Relaxed structures: Ga3PAsSb

In Ga3PAsSb, every Sb atom was replaced by N or Bi. Each began in the structure of Ga3PAsSb, and the atoms and the lattice relaxed within its symmetry.

Ga3PAsSb (Imm2), relaxed in r2SCAN (our DFT code):
{"group": "Imm2", "cell": {"a": 4.068, "b": 4.069, "c": 17.234}, "sites": [["As", "2a", 0, 0, 0.2559], ["Ga", "2b", 0, 0.5, 0.337], ["Ga", "2b", 0, 0.5, 0.6749], ["Ga", "2b", 0, 0.5, 0.9881], ["P", "2a", 0, 0, 0.9125], ["Sb", "2a", 0, 0, 0.5816]]}

Ga3PAsSb (Imm2), relaxed in optB88-vdW (VASP):
{"group": "Imm2", "cell": {"a": 4.116, "b": 4.117, "c": 17.432}, "sites": [["As", "2b", 0, 0.5, 0.256], ["Ga", "2a", 0, 0, 0.3372], ["Ga", "2a", 0, 0, 0.6747], ["Ga", "2a", 0, 0, 0.988], ["P", "2b", 0, 0.5, 0.9126], ["Sb", "2b", 0, 0.5, 0.5815]]}

Ga3PAsSb (Imm2), relaxed in r2SCAN+SOC (our DFT code):
{"group": "Imm2", "cell": {"a": 4.068, "b": 4.069, "c": 17.235}, "sites": [["As", "2b", 0, 0.5, 0.2559], ["Ga", "2a", 0, 0, 0.337], ["Ga", "2a", 0, 0, 0.6749], ["Ga", "2a", 0, 0, 0.9881], ["P", "2b", 0, 0.5, 0.9125], ["Sb", "2b", 0, 0.5, 0.5816]]}

Ga3PAsSb (Imm2), relaxed in MS-PBEl (VASP):
{"group": "Imm2", "cell": {"a": 4.098, "b": 4.109, "c": 17.305}, "sites": [["As", "2b", 0, 0.5, 0.2556], ["Ga", "2a", 0, 0, 0.3369], ["Ga", "2a", 0, 0, 0.6743], ["Ga", "2a", 0, 0, 0.9887], ["P", "2b", 0, 0.5, 0.9128], ["Sb", "2b", 0, 0.5, 0.5817]]}

Ga3PAsN (Imm2), relaxed in r2SCAN (our DFT code):
{"group": "Imm2", "cell": {"a": 3.701, "b": 3.702, "c": 15.441}, "sites": [["As", "2a", 0, 0, 0.259], ["Ga", "2b", 0, 0.5, 0.3562], ["Ga", "2b", 0, 0.5, 0.6623], ["Ga", "2b", 0, 0.5, 0.9814], ["N", "2a", 0, 0, 0.919], ["P", "2a", 0, 0, 0.5721]]}

Ga3PAsN (Imm2), relaxed in optB88-vdW (VASP):
{"group": "Imm2", "cell": {"a": 3.736, "b": 3.739, "c": 15.655}, "sites": [["As", "2b", 0, 0.5, 0.2413], ["Ga", "2a", 0, 0, 0.0181], ["Ga", "2a", 0, 0, 0.3381], ["Ga", "2a", 0, 0, 0.6439], ["N", "2b", 0, 0.5, 0.5808], ["P", "2b", 0, 0.5, 0.9279]]}

Ga3PAsN (Imm2), relaxed in r2SCAN+SOC (our DFT code):
{"group": "Imm2", "cell": {"a": 3.701, "b": 3.701, "c": 15.441}, "sites": [["As", "2a", 0, 0, 0.259], ["Ga", "2b", 0, 0.5, 0.3562], ["Ga", "2b", 0, 0.5, 0.6623], ["Ga", "2b", 0, 0.5, 0.9814], ["N", "2a", 0, 0, 0.919], ["P", "2a", 0, 0, 0.5721]]}

Ga3PAsN (Imm2), relaxed in MS-PBEl (VASP):
{"group": "Imm2", "cell": {"a": 3.717, "b": 3.718, "c": 15.621}, "sites": [["As", "2a", 0, 0, 0.2583], ["Ga", "2b", 0, 0.5, 0.3553], ["Ga", "2b", 0, 0.5, 0.6619], ["Ga", "2b", 0, 0.5, 0.9827], ["N", "2a", 0, 0, 0.9193], ["P", "2a", 0, 0, 0.5726]]}

Ga3PAsBi (Imm2), relaxed in r2SCAN (our DFT code):
{"group": "Imm2", "cell": {"a": 4.109, "b": 4.11, "c": 17.501}, "sites": [["As", "2b", 0, 0.5, 0.2576], ["Bi", "2b", 0, 0.5, 0.5816], ["Ga", "2a", 0, 0, 0.3369], ["Ga", "2a", 0, 0, 0.6785], ["Ga", "2a", 0, 0, 0.9846], ["P", "2b", 0, 0.5, 0.9108]]}

Ga3PAsBi (Imm2), relaxed in optB88-vdW (VASP):
{"group": "Imm2", "cell": {"a": 4.158, "b": 4.158, "c": 17.701}, "sites": [["As", "2b", 0, 0.5, 0.2577], ["Bi", "2b", 0, 0.5, 0.5815], ["Ga", "2a", 0, 0, 0.3372], ["Ga", "2a", 0, 0, 0.6782], ["Ga", "2a", 0, 0, 0.9846], ["P", "2b", 0, 0.5, 0.9108]]}

Ga3PAsBi (Imm2), relaxed in r2SCAN+SOC (our DFT code):
{"group": "Imm2", "cell": {"a": 4.106, "b": 4.107, "c": 17.54}, "sites": [["As", "2b", 0, 0.5, 0.2577], ["Bi", "2b", 0, 0.5, 0.5816], ["Ga", "2a", 0, 0, 0.3369], ["Ga", "2a", 0, 0, 0.6786], ["Ga", "2a", 0, 0, 0.9844], ["P", "2b", 0, 0.5, 0.9107]]}

Ga3PAsBi (Imm2), relaxed in MS-PBEl (VASP):
{"group": "Imm2", "cell": {"a": 4.141, "b": 4.141, "c": 17.564}, "sites": [["As", "2a", 0, 0, 0.2573], ["Bi", "2a", 0, 0, 0.5815], ["Ga", "2b", 0, 0.5, 0.3373], ["Ga", "2b", 0, 0.5, 0.6778], ["Ga", "2b", 0, 0.5, 0.9851], ["P", "2a", 0, 0, 0.9111]]}

Ga3PAsBi (Imm2), held on the lattice of Ga3PAsSb, relaxed in r2SCAN (our DFT code):
{"group": "Imm2", "cell": {"a": 4.068, "b": 4.069, "c": 17.235}, "sites": [["As", "2b", 0, 0.5, 0.2577], ["Bi", "2b", 0, 0.5, 0.5816], ["Ga", "2a", 0, 0, 0.337], ["Ga", "2a", 0, 0, 0.6786], ["Ga", "2a", 0, 0, 0.9844], ["P", "2b", 0, 0.5, 0.9107]]}

Ga3PAsBi (Imm2), held on the lattice of Ga3PAsSb, relaxed in PBEsol (our DFT code):
{"group": "Imm2", "cell": {"a": 4.059, "b": 4.06, "c": 17.174}, "sites": [["As", "2a", 0, 0, 0.2579], ["Bi", "2a", 0, 0, 0.5815], ["Ga", "2b", 0, 0.5, 0.3372], ["Ga", "2b", 0, 0.5, 0.6787], ["Ga", "2b", 0, 0.5, 0.984], ["P", "2a", 0, 0, 0.9107]]}

Ga3PAsBi (Imm2), held on the lattice of Ga3PAsSb, relaxed in optB88-vdW (VASP):
{"group": "Imm2", "cell": {"a": 4.116, "b": 4.117, "c": 17.431}, "sites": [["As", "2a", 0, 0, 0.2578], ["Bi", "2a", 0, 0, 0.5815], ["Ga", "2b", 0, 0.5, 0.3372], ["Ga", "2b", 0, 0.5, 0.6784], ["Ga", "2b", 0, 0.5, 0.9844], ["P", "2a", 0, 0, 0.9107]]}

Ga3PAsBi (Imm2), held on the lattice of Ga3PAsSb, relaxed in r2SCAN+SOC (our DFT code):
{"group": "Imm2", "cell": {"a": 4.068, "b": 4.069, "c": 17.235}, "sites": [["As", "2a", 0, 0, 0.2577], ["Bi", "2a", 0, 0, 0.5816], ["Ga", "2b", 0, 0.5, 0.337], ["Ga", "2b", 0, 0.5, 0.6787], ["Ga", "2b", 0, 0.5, 0.9842], ["P", "2a", 0, 0, 0.9107]]}

Ga3PAsBi (Imm2), held on the lattice of Ga3PAsSb, relaxed in MS-PBEl (VASP):
{"group": "Imm2", "cell": {"a": 4.098, "b": 4.109, "c": 17.304}, "sites": [["As", "2b", 0, 0.5, 0.2575], ["Bi", "2b", 0, 0.5, 0.5817], ["Ga", "2a", 0, 0, 0.337], ["Ga", "2a", 0, 0, 0.678], ["Ga", "2a", 0, 0, 0.9847], ["P", "2b", 0, 0.5, 0.9111]]}
